Trigonal PdHgS2 from first principles

PdHgS2 was derived from PtHgS2 (P3m1) by replacing Pt by Pd.

VASP relaxed the cell in PBEsol, with PBE PAW potentials (S, Pd, Hg), a 450 eV cutoff, Gaussian smearing of 0.02 eV. A copy was also relaxed with the machine-learned potential MACE-MPA-0, r2SCAN (GPAW) and the hybrid HSE06 (VASP).

Computing times, on virtual CPUs of a shared Intel Xeon server
Method | k-points | One run
PBEsol (VASP) | 10×10×4 | not given
r2SCAN (GPAW) | 10×10×4 | 1.9 min on 2 CPUs
HSE06 (VASP) | 4×4×2 | not given
MACE-MPA-0 | n/a | under 1 s on 1 CPU
PBEsol+DMFT (w2dynamics) | 16×16×8 | not given
One run is the wall time to compute the 4-atom cell from scratch, at fixed geometry with those k-points, plus any analysis of its bands, orbitals and charges, which differs between methods. Semilocal runs correct the energies, forces and stresses of HSE06 (VASP) for a coarse k-mesh, and a single run's time leaves them out. DMFT's k-points and times are for primitive cells, which can have fewer atoms, and one run covers its bands and all the iterations of its loop.

A machine-learned potential finds that this structure, once disturbed, distorts and gains at least 8 meV per atom. Relaxed with PBEsol (GPAW) in place of PBEsol (VASP), this cell has proportions that differ by 3%, so its geometry is uncertain. Spin-orbit coupling is left out of the properties listed below, though the crystal holds Hg. The formation energy's elemental references include the S8 molecule. A review of the runs doubts the volume per atom, band gap and formation energy from r2SCAN (GPAW) and HSE06 (VASP), as this method may have relaxed the cell to another structure than the given one.

Trigonal, P3m1 (No. 156), with a = 3.573 Å, c = 7.187 Å
S 1a (0, 0, 0.642), 1c (2/3, 1/3, 0.297)
Pd 1b (1/3, 2/3, 0.473)
Hg 1a (0, 0, 0.008)

Hg has 4 S at 2.63 to 2.93 Å; Pd has 6 S at 2.39 to 2.42 Å.

At 0 K, PBEsol finds almost no stiffness against one strain.

Band gap (eV): PBEsol gives 0.00, r2SCAN gives 0.16
Formation energy (eV/atom): PBEsol gives −0.176, MACE-MPA-0 gives −0.090, r2SCAN gives −0.189, HSE06 gives −0.136
Volume per atom (Å³): PBEsol gives 19.87, MACE-MPA-0 gives 21.22, r2SCAN gives 22.41, HSE06 gives 23.89
Highest TO phonon at Γ (cm⁻¹): PBEsol gives 294, MACE-MPA-0 gives 272

It has no band gap in PBEsol. SCAN+rVV10 in the program VASP has no result, as it relaxes the crystal to another structure. The hybrid r2SCANh in the program VASP has no result, as it relaxes the crystal to another structure. Dynamical mean-field theory (PBEsol+DMFT in w2dynamics; U = 5.1 eV and J = 0.7 eV on Pd d; a static U of 3 eV on S p) describes the paramagnet at 600 K. Such results depend on U and J, and some true Mott insulators stay metals. The paramagnet is a Fermi liquid. It has a mass enhancement of 1.1 and no large unscreened d moment.